Relaxed structures: Nb2VSe4

Films of Nb2VSe4 with (010) faces were cut to different thicknesses. Each has the bulk's composition, and bare surfaces. The in-plane lattice was held at the bulk's, and all atoms relaxed.

Nb2VSe4 (C2/m), spin-polarized, not the ground state, relaxed in r2SCAN:
{"group": "C2/m", "cell": {"a": 13.806, "b": 3.536, "c": 6.342, "beta": 115.8}, "sites": [["Nb", "4i", 0.2437, 0.5, 0.6785], ["Se", "4i", 0.1021, 0, 0.4472], ["Se", "4i", 0.1368, 0.5, 0.9781], ["V", "2a", 0, 0, 0]]}

Nb2VSe4 (C2/m), spin-polarized, not the ground state, relaxed in PBEsol:
{"group": "C2/m", "cell": {"a": 13.505, "b": 3.445, "c": 6.277, "beta": 115.57}, "sites": [["Nb", "4i", 0.2429, 0.5, 0.6792], ["Se", "4i", 0.0982, 0, 0.4413], ["Se", "4i", 0.1355, 0.5, 0.9724], ["V", "2a", 0, 0, 0]]}

The (010) surface of Nb2VSe4 (C2/m), 3.4 Å film, spin-polarized, not the ground state, relaxed in r2SCAN:
14
Lattice="12.4343 0.0658 0 -0.2021 6.3394 0 0 0 14.7227" pbc="T T F"
Se 1.585 1.508 6.078
Se 10.647 4.898 6.078
Se 7.735 1.67 6.159
Se 4.497 4.735 6.159
V 0 0 7.347
Nb 3.172 0.017 7.344
Nb 9.061 6.388 7.344
Nb 2.945 3.185 7.379
V 6.116 3.203 7.376
Nb 9.288 3.22 7.379
Se 10.816 1.598 8.563
Se 4.531 1.695 8.644
Se 7.701 4.71 8.644
Se 1.417 4.807 8.563

The (010) surface of Nb2VSe4 (C2/m), 3.4 Å film, spin-polarized, not the ground state, relaxed in PBEsol:
14
Lattice="12.1903 0.0015 0 -0.2305 6.2725 0 0 0 14.7227" pbc="T T F"
Se 1.528 1.489 6.071
Se 10.432 4.784 6.071
Se 7.534 1.61 6.189
Se 4.426 4.664 6.189
V 0 0 7.334
Nb 3.106 0.007 7.329
Nb 8.853 6.267 7.329
Nb 2.873 3.13 7.394
V 5.98 3.137 7.389
Nb 9.086 3.144 7.394
Se 10.636 1.529 8.533
Se 1.324 4.745 8.533
Se 4.452 1.648 8.651
Se 7.508 4.626 8.651

The (010) surface of Nb2VSe4 (C2/m), 5.2 Å film, spin-polarized, not the ground state, relaxed in r2SCAN (doubtful):
21
Lattice="12.4343 0.0658 0 -0.2021 6.3394 0 0 0 16.4454" pbc="T T F"
Se 7.789 1.741 6.085
Se 4.444 4.665 6.085
Se 1.777 0.565 6.382
Se 10.455 5.84 6.382
Nb 3.066 2.679 6.951
Nb 9.166 3.726 6.951
V 6.116 3.203 7.115
V 0 0 8.223
Nb 9.105 0.897 8.223
Se 4.909 1.356 8.223
Se 11.027 2.537 8.223
Se 1.206 3.868 8.223
Se 7.324 5.049 8.223
Nb 3.127 5.508 8.223
V 6.116 3.203 9.33
Nb 3.066 2.679 9.495
Nb 9.166 3.726 9.495
Se 1.777 0.565 10.063
Se 10.455 5.84 10.063
Se 7.789 1.741 10.361
Se 4.444 4.665 10.361

The (010) surface of Nb2VSe4 (C2/m), 5.2 Å film, spin-polarized, not the ground state, relaxed in PBEsol:
21
Lattice="12.1903 0.0015 0 -0.2305 6.2725 0 0 0 16.4454" pbc="T T F"
Se 7.621 1.637 6.154
Se 4.339 4.637 6.154
Se 1.655 0.553 6.389
Se 10.305 5.721 6.389
Nb 2.946 2.661 6.965
Nb 9.013 3.613 6.965
V 5.98 3.137 7.152
V 0 0 8.223
Nb 8.986 0.724 8.223
Se 4.776 1.327 8.223
Se 10.871 2.433 8.223
Se 1.089 3.841 8.223
Se 7.184 4.947 8.223
Nb 2.974 5.55 8.223
V 5.98 3.137 9.293
Nb 2.946 2.661 9.48
Nb 9.013 3.613 9.48
Se 1.655 0.553 10.056
Se 10.305 5.721 10.056
Se 7.621 1.637 10.291
Se 4.339 4.637 10.291

The (010) surface of Nb2VSe4 (C2/m), 6.9 Å film, spin-polarized, not the ground state, relaxed in r2SCAN:
28
Lattice="12.4343 0.0658 0 -0.2021 6.3394 0 0 0 18.1681" pbc="T T F"
Se 7.93 1.492 6.118
Se 4.302 4.913 6.118
Se 1.782 0.983 6.201
Se 10.45 5.422 6.201
V 6.116 3.203 6.646
Nb 2.938 3.045 7.06
Nb 9.294 3.36 7.06
V 0 0 7.82
Se 11.123 2.17 8.202
Se 1.109 4.235 8.202
Nb 9.263 0.353 8.323
Nb 2.969 6.052 8.323
Se 4.748 1.986 8.387
Se 7.485 4.419 8.387
Se 1.369 1.217 9.781
Nb 9.287 2.915 9.845
Nb 2.945 3.49 9.845
Se 10.864 5.188 9.781
Se 7.428 1.098 9.966
Se 4.805 5.307 9.966
V 6.116 3.203 10.348
Nb 3.178 0.158 11.108
Nb 9.054 6.248 11.108
V 0 0 11.522
Se 10.62 1.776 12.05
Se 4.334 2.219 11.967
Se 7.898 4.186 11.967
Se 1.612 4.629 12.05

The (010) surface of Nb2VSe4 (C2/m), 6.9 Å film, spin-polarized, not the ground state, relaxed in PBEsol:
28
Lattice="12.1903 0.0015 0 -0.2305 6.2725 0 0 0 18.1681" pbc="T T F"
Se 1.681 0.959 6.223
Se 7.678 1.398 6.218
Se 4.282 4.876 6.218
Se 10.279 5.315 6.223
V 5.98 3.137 6.717
Nb 2.9 2.975 7.093
Nb 9.06 3.299 7.093
V 0 0 7.862
Se 10.873 2.085 8.227
Se 1.087 4.189 8.227
Nb 9.093 0.192 8.265
Nb 2.867 6.082 8.265
Se 4.699 1.925 8.416
Se 7.26 4.349 8.416
Se 1.28 1.212 9.752
Se 10.679 5.062 9.752
Se 7.297 1.054 9.942
Nb 9.077 2.947 9.903
Nb 2.882 3.327 9.903
Se 4.663 5.22 9.942
V 5.98 3.137 10.306
Nb 3.08 0.162 11.076
Nb 8.88 6.112 11.076
V 0 0 11.451
Se 4.299 2.178 11.945
Se 7.661 4.096 11.945
Se 10.493 1.741 11.95
Se 1.467 4.533 11.95

The (010) surface of Nb2VSe4 (C2/m), 8.6 Å film, spin-polarized, not the ground state, relaxed in r2SCAN:
35
Lattice="12.4343 0.0658 0 -0.2021 6.3394 0 0 0 19.8909" pbc="T T F"
Se 7.777 1.425 6.081
Se 4.455 4.981 6.081
Se 1.656 0.972 6.327
Se 10.576 5.434 6.327
V 6.116 3.203 6.767
Nb 2.928 3.154 6.927
Nb 9.304 3.251 6.927
V 0 0 8.095
Nb 9.286 0.562 8.053
Nb 2.947 5.844 8.053
Se 4.616 1.892 8.233
Se 11.168 2.286 8.25
Se 1.064 4.12 8.25
Se 7.616 4.513 8.233
Se 1.694 0.902 9.945
Se 7.583 1.13 9.945
Nb 9.367 2.997 9.945
V 6.116 3.203 9.945
Nb 2.865 3.408 9.945
Se 4.649 5.275 9.945
Se 10.539 5.503 9.945
Se 11.168 2.286 11.641
Se 1.064 4.12 11.641
Se 4.616 1.892 11.658
Se 7.616 4.513 11.658
V 0 0 11.796
Nb 9.286 0.562 11.838
Nb 2.947 5.844 11.838
Nb 2.928 3.154 12.964
Nb 9.304 3.251 12.964
V 6.116 3.203 13.124
Se 1.656 0.972 13.564
Se 10.576 5.434 13.564
Se 7.777 1.425 13.81
Se 4.455 4.981 13.81

The (010) surface of Nb2VSe4 (C2/m), 8.6 Å film, spin-polarized, not the ground state, relaxed in PBEsol:
35
Lattice="12.1903 0.0015 0 -0.2305 6.2725 0 0 0 19.8909" pbc="T T F"
Se 7.541 1.378 6.182
Se 4.418 4.896 6.182
Se 1.57 0.923 6.406
Se 10.389 5.351 6.406
V 5.98 3.137 6.923
Nb 2.861 3.079 6.986
Nb 9.099 3.195 6.986
Nb 9.088 0.479 8.111
Nb 2.872 5.795 8.111
V 0 0 8.219
Se 4.523 1.833 8.312
Se 10.962 2.195 8.279
Se 0.998 4.079 8.279
Se 7.436 4.441 8.312
Se 1.659 0.912 9.945
Se 7.358 1.072 9.945
Nb 9.145 2.908 9.945
V 5.98 3.137 9.945
Nb 2.815 3.366 9.945
Se 4.602 5.202 9.945
Se 10.3 5.362 9.945
Se 4.523 1.833 11.578
Se 10.962 2.195 11.612
Se 0.998 4.079 11.612
Se 7.436 4.441 11.578
V 0 0 11.672
Nb 9.088 0.479 11.78
Nb 2.872 5.795 11.78
Nb 2.861 3.079 12.905
Nb 9.099 3.195 12.905
V 5.98 3.137 12.968
Se 1.57 0.923 13.485
Se 10.389 5.351 13.485
Se 7.541 1.378 13.709
Se 4.418 4.896 13.709
